Relaxed structures: BaSrRuO4

Films of BaSrRuO4 with (100) faces were cut to different thicknesses. Each has the bulk's composition, and bare surfaces. The in-plane lattice was held at the bulk's, and all atoms relaxed.

The (100) surface of BaSrRuO4 (I4mm), 3.9 Å film, relaxed in PBEsol (Quantum ESPRESSO):
14
Lattice="13.0503 0 0 0 3.8881 0 0 0 14.9458" pbc="T T F"
O 0.133 0 6.098
Ba 11.073 1.944 6.284
Sr 2.008 1.944 6.705
O 6.478 0 6.79
O 8.512 1.944 6.813
Ru 6.489 1.944 6.932
O 4.458 1.944 7.041
O 10.983 0 7.905
Ru 13.014 0 8.013
O 1.987 0 8.133
Sr 8.533 0 8.241
O 13.003 1.944 8.155
Ba 4.548 0 8.662
O 6.659 1.944 8.847

The (100) surface of BaSrRuO4 (I4mm), 5.8 Å film, relaxed in PBEsol (Quantum ESPRESSO):
21
Lattice="13.0503 0 0 0 3.8881 0 0 0 16.8917" pbc="T T F"
O 6.551 0 6.326
O 0.105 0 6.364
Ru 6.529 1.944 6.42
O 4.572 1.944 6.495
Ba 11.111 1.944 6.544
O 8.495 1.944 6.642
Sr 1.837 1.944 6.662
Ru 0.013 0 8.446
O 2.07 0 8.446
Ba 4.674 0 8.446
Sr 8.302 0 8.446
O 10.924 0 8.446
O 0.037 1.944 8.446
O 6.506 1.944 8.446
Sr 1.837 1.944 10.229
O 8.495 1.944 10.25
Ba 11.111 1.944 10.348
O 4.572 1.944 10.397
O 0.105 0 10.527
Ru 6.529 1.944 10.472
O 6.551 0 10.566

The (100) surface of BaSrRuO4 (I4mm), 7.8 Å film, relaxed in PBEsol (Quantum ESPRESSO):
28
Lattice="13.0503 0 0 0 3.8881 0 0 0 18.8375" pbc="T T F"
O 0.13 0 6.248
Ba 11.086 1.944 6.393
O 6.513 0 6.516
Sr 1.965 1.944 6.651
O 4.485 1.944 6.702
Ru 6.488 1.944 6.702
O 8.522 1.944 6.753
O 10.962 0 8.144
Ru 0.007 0 8.216
O 2.05 0 8.255
Sr 8.385 0 8.331
O 0.017 1.944 8.264
Ba 4.602 0 8.512
O 6.564 1.944 8.596
O 0.039 0 10.242
Ba 11.128 1.944 10.326
Sr 1.859 1.944 10.506
O 6.542 0 10.574
Ru 6.532 1.944 10.622
O 8.575 1.944 10.583
O 4.437 1.944 10.693
O 1.997 0 12.085
O 11.01 0 12.136
Ru 13.014 0 12.135
Sr 8.49 0 12.186
O 13.038 1.944 12.322
Ba 4.561 0 12.445
O 6.655 1.944 12.59

The (100) surface of BaSrRuO4 (I4mm), 9.7 Å film, relaxed in PBEsol (Quantum ESPRESSO):
35
Lattice="13.0503 0 0 0 3.8881 0 0 0 20.7833" pbc="T T F"
O 0.146 0 6.361
O 6.54 0 6.407
Ba 11.097 1.944 6.473
O 4.495 1.944 6.567
Ru 6.511 1.944 6.58
Sr 1.91 1.944 6.689
O 8.547 1.944 6.675
Sr 8.4 0 8.346
O 10.96 0 8.261
Ru 0 0 8.358
O 2.037 0 8.404
Ba 4.6 0 8.404
O 0.031 1.944 8.388
O 6.584 1.944 8.465
O 6.566 0 10.392
O 13.028 0 10.392
Sr 1.806 1.944 10.392
O 4.426 1.944 10.392
Ru 6.531 1.944 10.392
O 8.574 1.944 10.392
Ba 11.11 1.944 10.392
O 6.584 1.944 12.318
Ru 0 0 12.426
O 2.037 0 12.379
Ba 4.6 0 12.38
Sr 8.4 0 12.437
O 0.031 1.944 12.396
O 10.96 0 12.522
Sr 1.91 1.944 14.094
O 8.547 1.944 14.109
O 4.495 1.944 14.216
Ru 6.511 1.944 14.204
Ba 11.097 1.944 14.31
O 0.146 0 14.423
O 6.54 0 14.377
